Crystal record: KBiSe2 (R3m)

The starting structure is a calculated one from the Alexandria database (agm005111825).

The geometry is from HSE06 (VASP, 450 eV cutoff) under symmetry constraints. Values from r2SCAN (VASP), the machine-learned potential MACE-MPA-0 and PBEsol (GPAW) follow a separate relaxation.

Computing times, on virtual CPUs of a shared Intel Xeon server
Method | k-points | One run
HSE06 (VASP) | 4×4×4 | not given
PBEsol (GPAW) | 7×7×7 | 1.7 min on 2 CPUs
r2SCAN (VASP) | 7×7×7 | not given
G0W0@r2SCAN (VASP) | 5×5×5 | not given
MACE-MPA-0 | n/a | under 1 s on 1 CPU
One run is the wall time to compute the 4-atom cell from scratch, at fixed geometry with those k-points, plus any analysis of its bands, orbitals and charges, which differs between methods. Semilocal runs correct the energies, forces and stresses of HSE06 (VASP) for a coarse k-mesh, and a single run's time leaves them out.

Spin-orbit coupling is left out of the properties listed below, though the crystal holds Bi. The HSE06 k-mesh is coarse, which can put its gap about 0.05 eV off.

The crystal is trigonal (R3m). Its primitive cell in extended XYZ format, in Å:
4
Lattice="-4.2506 0 0 2.1253 -3.6811 0 -2.1253 1.227 7.8649" pbc="T T T"
K -4.251 0 0.001
Se -2.125 -1.227 2.236
Se -4.251 0 5.538
Bi 0 -2.454 3.885

K has 6 Se at 3.32 to 3.38 Å; Bi has 6 Se at 2.96 Å.

Property | HSE06 | r2SCAN | MACE-MPA-0 | PBEsol
Band gap (eV) | 1.62 | 1.36 | n/a | 0.95
Formation energy (eV/atom) | −0.832 | −0.901 | −0.805 | −0.772
Volume per atom (Å³) | 30.77 | 30.82 | 31.59 | 29.87
Bulk modulus (GPa) | n/a | n/a | 31 | n/a
Harmonic-mean electron mass (m_e) | n/a | 0.202 | n/a | 0.169
Harmonic-mean hole mass (m_e) | n/a | 1.27 | n/a | 1.19
Highest TO phonon at Γ (cm⁻¹) | n/a | n/a | 180 | 160

In HSE06 the gap is indirect; the conduction edge is mainly Bi p and Se s. HLE16 in the program VASP disagrees on the harmonic-mean hole mass, giving 1.87 m_e.

A sample of this composition has been made, with a cell that fits R-3m (McClain et al., 2021).

At 0 K, PBEsol finds no imaginary vibration at the zone centre.